Relaxed structures: Ta4NbW5

In Ta4NbW5, every Nb atom was replaced by Al, V, Co or Hf. Each began in the structure of Ta4NbW5, and the atoms and the lattice relaxed within its symmetry.

Ta4NbW5 (P4/mmm), relaxed in PBEsol (our DFT code):
{"group": "P4/mmm", "cell": {"a": 3.207, "c": 16.034}, "sites": [["Nb", "1a", 0, 0, 0], ["Ta", "2g", 0, 0, 0.2], ["Ta", "2g", 0, 0, 0.4], ["W", "1d", 0.5, 0.5, 0.5], ["W", "2h", 0.5, 0.5, 0.0998], ["W", "2h", 0.5, 0.5, 0.2999]]}

Ta4NbW5 (P4/mmm), relaxed in mBEEF (VASP):
{"group": "P4/mmm", "cell": {"a": 3.188, "c": 15.947}, "sites": [["Nb", "1a", 0, 0, 0], ["Ta", "2g", 0, 0, 0.2003], ["Ta", "2g", 0, 0, 0.4001], ["W", "1d", 0.5, 0.5, 0.5], ["W", "2h", 0.5, 0.5, 0.1003], ["W", "2h", 0.5, 0.5, 0.3001]]}

Ta4NbW5 (P4/mmm), relaxed in r2SCAN+rVV10 (our DFT code):
{"group": "P4/mmm", "cell": {"a": 3.217, "c": 16.086}, "sites": [["Nb", "1a", 0, 0, 0], ["Ta", "2g", 0, 0, 0.2002], ["Ta", "2g", 0, 0, 0.4001], ["W", "1d", 0.5, 0.5, 0.5], ["W", "2h", 0.5, 0.5, 0.0999], ["W", "2h", 0.5, 0.5, 0.3]]}

Ta4NbW5 (P4/mmm), relaxed in HSE06 (our DFT code):
{"group": "P4/mmm", "cell": {"a": 3.221, "c": 16.116}, "sites": [["Nb", "1a", 0, 0, 0], ["Ta", "2g", 0, 0, 0.2], ["Ta", "2g", 0, 0, 0.4], ["W", "1d", 0.5, 0.5, 0.5], ["W", "2h", 0.5, 0.5, 0.0995], ["W", "2h", 0.5, 0.5, 0.2999]]}

Ta4AlW5 (P4/mmm), relaxed in r2SCAN+rVV10 (our DFT code):
{"group": "P4/mmm", "cell": {"a": 3.268, "c": 15.354}, "sites": [["Al", "1a", 0, 0, 0], ["Ta", "2g", 0, 0, 0.1898], ["Ta", "2g", 0, 0, 0.3965], ["W", "1d", 0.5, 0.5, 0.5], ["W", "2h", 0.5, 0.5, 0.0884], ["W", "2h", 0.5, 0.5, 0.2938]]}

Ta4AlW5 (P4/mmm), relaxed in HSE06 (our DFT code):
{"group": "P4/mmm", "cell": {"a": 3.275, "c": 15.373}, "sites": [["Al", "1a", 0, 0, 0], ["Ta", "2g", 0, 0, 0.1894], ["Ta", "2g", 0, 0, 0.3964], ["W", "1d", 0.5, 0.5, 0.5], ["W", "2h", 0.5, 0.5, 0.0878], ["W", "2h", 0.5, 0.5, 0.2937]]}

Ta4VW5 (P4/mmm), relaxed in PBEsol (our DFT code):
{"group": "P4/mmm", "cell": {"a": 3.181, "c": 15.866}, "sites": [["Ta", "2g", 0, 0, 0.1953], ["Ta", "2g", 0, 0, 0.3983], ["V", "1a", 0, 0, 0], ["W", "1d", 0.5, 0.5, 0.5], ["W", "2h", 0.5, 0.5, 0.0932], ["W", "2h", 0.5, 0.5, 0.2964]]}

Ta4VW5 (P4/mmm), relaxed in r2SCAN+rVV10 (our DFT code):
{"group": "P4/mmm", "cell": {"a": 3.19, "c": 15.916}, "sites": [["Ta", "2g", 0, 0, 0.1953], ["Ta", "2g", 0, 0, 0.3983], ["V", "1a", 0, 0, 0], ["W", "1d", 0.5, 0.5, 0.5], ["W", "2h", 0.5, 0.5, 0.0931], ["W", "2h", 0.5, 0.5, 0.2964]]}

Ta4VW5 (P4/mmm), relaxed in HSE06 (our DFT code):
{"group": "P4/mmm", "cell": {"a": 3.194, "c": 15.95}, "sites": [["Ta", "2g", 0, 0, 0.1952], ["Ta", "2g", 0, 0, 0.3982], ["V", "1a", 0, 0, 0], ["W", "1d", 0.5, 0.5, 0.5], ["W", "2h", 0.5, 0.5, 0.0924], ["W", "2h", 0.5, 0.5, 0.2961]]}

Ta4CoW5 (P4/mmm), spin-polarized, relaxed in r2SCAN+rVV10 (our DFT code):
{"group": "P4/mmm", "cell": {"a": 3.199, "c": 15.685}, "sites": [["Co", "1a", 0, 0, 0], ["Ta", "2g", 0, 0, 0.1917], ["Ta", "2g", 0, 0, 0.397], ["W", "1d", 0.5, 0.5, 0.5], ["W", "2h", 0.5, 0.5, 0.0883], ["W", "2h", 0.5, 0.5, 0.2929]]}

Ta4CoW5 (P4/mmm), spin-polarized, relaxed in HSE06 (our DFT code):
{"group": "P4/mmm", "cell": {"a": 3.207, "c": 15.747}, "sites": [["Co", "1a", 0, 0, 0], ["Ta", "2g", 0, 0, 0.1925], ["Ta", "2g", 0, 0, 0.3972], ["W", "1d", 0.5, 0.5, 0.5], ["W", "2h", 0.5, 0.5, 0.0883], ["W", "2h", 0.5, 0.5, 0.2934]]}

Ta4HfW5 (P4/mmm), relaxed in mBEEF (VASP):
{"group": "P4/mmm", "cell": {"a": 3.196, "c": 16.117}, "sites": [["Hf", "1a", 0, 0, 0], ["Ta", "2g", 0, 0, 0.2033], ["Ta", "2g", 0, 0, 0.4014], ["W", "1d", 0.5, 0.5, 0.5], ["W", "2h", 0.5, 0.5, 0.1072], ["W", "2h", 0.5, 0.5, 0.3027]]}

Ta4HfW5 (P4/mmm), relaxed in r2SCAN+rVV10 (our DFT code):
{"group": "P4/mmm", "cell": {"a": 3.227, "c": 16.261}, "sites": [["Hf", "1a", 0, 0, 0], ["Ta", "2g", 0, 0, 0.2035], ["Ta", "2g", 0, 0, 0.4014], ["W", "1d", 0.5, 0.5, 0.5], ["W", "2h", 0.5, 0.5, 0.1074], ["W", "2h", 0.5, 0.5, 0.3028]]}

Ta4HfW5 (P4/mmm), relaxed in HSE06 (our DFT code):
{"group": "P4/mmm", "cell": {"a": 3.238, "c": 16.289}, "sites": [["Hf", "1a", 0, 0, 0], ["Ta", "2g", 0, 0, 0.2041], ["Ta", "2g", 0, 0, 0.4017], ["W", "1d", 0.5, 0.5, 0.5], ["W", "2h", 0.5, 0.5, 0.1089], ["W", "2h", 0.5, 0.5, 0.3033]]}

Ta4CoW5 (P4/mmm), held on the lattice of Ta4NbW5, spin-polarized, relaxed in r2SCAN (our DFT code):
{"group": "P4/mmm", "cell": {"a": 3.226, "c": 16.128}, "sites": [["Co", "1a", 0, 0, 0], ["Ta", "2g", 0, 0, 0.1919], ["Ta", "2g", 0, 0, 0.397], ["W", "1d", 0.5, 0.5, 0.5], ["W", "2h", 0.5, 0.5, 0.0884], ["W", "2h", 0.5, 0.5, 0.2931]]}

Ta4CoW5 (P4/mmm), held on the lattice of Ta4NbW5, spin-polarized, relaxed in PBEsol (our DFT code):
{"group": "P4/mmm", "cell": {"a": 3.207, "c": 16.034}, "sites": [["Co", "1a", 0, 0, 0], ["Ta", "2g", 0, 0, 0.1908], ["Ta", "2g", 0, 0, 0.3966], ["W", "1d", 0.5, 0.5, 0.5], ["W", "2h", 0.5, 0.5, 0.0871], ["W", "2h", 0.5, 0.5, 0.2923]]}

Ta4CoW5 (P4/mmm), held on the lattice of Ta4NbW5, spin-polarized, relaxed in r2SCAN+rVV10 (our DFT code):
{"group": "P4/mmm", "cell": {"a": 3.217, "c": 16.087}, "sites": [["Co", "1a", 0, 0, 0], ["Ta", "2g", 0, 0, 0.1919], ["Ta", "2g", 0, 0, 0.397], ["W", "1d", 0.5, 0.5, 0.5], ["W", "2h", 0.5, 0.5, 0.0884], ["W", "2h", 0.5, 0.5, 0.2931]]}

Ta4CoW5 (P4/mmm), held on the lattice of Ta4NbW5, spin-polarized, relaxed in HSE06 (our DFT code):
{"group": "P4/mmm", "cell": {"a": 3.221, "c": 16.116}, "sites": [["Co", "1a", 0, 0, 0], ["Ta", "2g", 0, 0, 0.1927], ["Ta", "2g", 0, 0, 0.3974], ["W", "1d", 0.5, 0.5, 0.5], ["W", "2h", 0.5, 0.5, 0.0885], ["W", "2h", 0.5, 0.5, 0.2935]]}
